Relaxed structures: Cu3TaTe3Se

Biaxial strain was applied to Cu3TaTe3Se in the (10-10) plane. Positive strain is tensile. Indices refer to the conventional cell of the ordered crystal (R3m). On the cubic axes of the simpler crystal in which Se and Te aren't told apart, (10-10) is of the type {211}. The atoms and the rest of the lattice relaxed, so that the only stress is the imposed one.

Cu3TaTe3Se (R3m), relaxed in PBEsol (Quantum ESPRESSO) (doubtful):
{"group": "R3m", "cell": {"a": 8.138, "c": 10.194}, "sites": [["Cu", "9b", 0.1695, 0.3389, 0.8362], ["Se", "3a", 0, 0, 0.2415], ["Ta", "3a", 0, 0, 0.0018], ["Te", "9b", 0.0224, 0.5112, 0.2494]]}

Cu3TaTe3Se (R3m), -2.4% biaxial strain in the (10-10) plane, relaxed in PBEsol (Quantum ESPRESSO) (doubtful):
{"group": "Cm", "cell": {"a": 8.179, "b": 7.946, "c": 5.806, "beta": 90.92}, "sites": [["Cu", "2a", 0.4905, 0.5, 0.503], ["Cu", "4b", 0.2469, 0.256, 0.9961], ["Se", "2a", 0.2546, 0.5, 0.7501], ["Ta", "2a", 0.0001, 0, 0.9965], ["Te", "2a", 0.2621, 0, 0.7304], ["Te", "4b", 0.4994, 0.2289, 0.2639]]}

Cu3TaTe3Se (R3m), -1.2% biaxial strain in the (10-10) plane, relaxed in PBEsol (Quantum ESPRESSO) (doubtful):
{"group": "Cm", "cell": {"a": 8.223, "b": 8.044, "c": 5.804, "beta": 90.14}, "sites": [["Cu", "2a", 0.0076, 0, 0.5029], ["Cu", "4b", 0.2523, 0.2449, 0.9952], ["Se", "2a", 0.2433, 0, 0.7543], ["Ta", "2a", 0.0008, 0, 0.9974], ["Te", "2a", 0.2382, 0.5, 0.7295], ["Te", "4b", 0.0027, 0.269, 0.2628]]}

Cu3TaTe3Se (R3m), +1.2% biaxial strain in the (10-10) plane, relaxed in PBEsol (Quantum ESPRESSO) (doubtful):
{"group": "Cm", "cell": {"a": 8.309, "b": 8.239, "c": 5.8, "beta": 92.29}, "sites": [["Cu", "2a", 0.0039, 0, 0.5026], ["Cu", "4b", 0.2507, 0.2466, 0.9935], ["Se", "2a", 0.2395, 0, 0.7629], ["Ta", "2a", 0.0026, 0, 0.9988], ["Te", "2a", 0.2383, 0.5, 0.7272], ["Te", "4b", 0.0071, 0.2642, 0.2607]]}

Cu3TaTe3Se (R3m), +2.4% biaxial strain in the (10-10) plane, relaxed in PBEsol (Quantum ESPRESSO) (doubtful):
{"group": "Cm", "cell": {"a": 8.355, "b": 8.337, "c": 5.806, "beta": 93.27}, "sites": [["Cu", "2a", 0.0024, 0, 0.5026], ["Cu", "4b", 0.25, 0.2473, 0.9928], ["Se", "2a", 0.2377, 0, 0.7671], ["Ta", "2a", 0.0034, 0, 0.9992], ["Te", "2a", 0.2383, 0.5, 0.7261], ["Te", "4b", 0.009, 0.2617, 0.2596]]}

Cu3TaTe3Se (R3m), +2.4% biaxial strain in the (10-10) plane, other dimensions held, relaxed in PBEsol (Quantum ESPRESSO) (doubtful):
{"group": "Cm", "cell": {"a": 8.401, "b": 8.337, "c": 5.849, "beta": 92.5}, "sites": [["Cu", "2a", 0.0037, 0, 0.5028], ["Cu", "4b", 0.2505, 0.2466, 0.9935], ["Se", "2a", 0.2367, 0, 0.766], ["Ta", "2a", 0.0028, 0, 0.9987], ["Te", "2a", 0.2409, 0.5, 0.7293], ["Te", "4b", 0.0075, 0.2612, 0.258]]}
